Monoclinic Hf2Sn2S3Se5 from first principles

The starting structure is that of HfSe2 (P-3m1), with 1/2 of the Hf replaced by Sn and 3/8 of the Se replaced by S in one ordered arrangement.

VASP relaxed the cell in r2SCAN+D3(BJ), with PBE PAW potentials (S, Se, Sn_d, Hf_pv), a 450 eV cutoff, Gaussian smearing of 0.1 eV. A copy was also relaxed with PBE+D3(BJ) (VASP).

Computing times, on virtual CPUs of a shared server
Method | k-points | One run
r2SCAN+D3(BJ) (VASP) | 5×9×3 | not given
r2SCAN+D3(BJ) (GPAW) | 5×9×3 | 8.5 min on 8 CPUs
PBE+D3(BJ) (VASP) | 5×9×3 | not given
r2SCAN+rVV10 (VASP) | 5×9×3 | not given
One run is the wall time to compute the 12-atom cell from scratch, at fixed geometry with those k-points, plus any analysis of its bands, orbitals and charges, which differs between methods.

The formation energy's elemental references include the S8 molecule.

The crystal is monoclinic (Pm). Its primitive cell in extended XYZ format, in Å:
12
Lattice="6.527 0 0.0622 0 -3.7237 0 -0.1161 0 -12.2599" pbc="T T T"
S 2.051 0 -10.742
S 5.346 -1.862 -10.737
S 5.406 -1.862 -4.662
Se 1.097 -1.862 -7.693
Se 1.135 -1.862 -1.498
Se 2.132 0 -4.512
Se 4.237 0 -7.67
Se 4.24 0 -1.462
Sn 6.46 0 0.017
Sn 6.468 0 -6.125
Hf 3.15 -1.862 -12.021
Hf 3.272 -1.862 -6.021

Property | r2SCAN+D3(BJ) | PBE+D3(BJ)
Formation energy (eV/atom) | −1.025 | −0.885
Volume per atom (Å³) | 24.83 | 24.21

It has no band gap in r2SCAN+D3(BJ).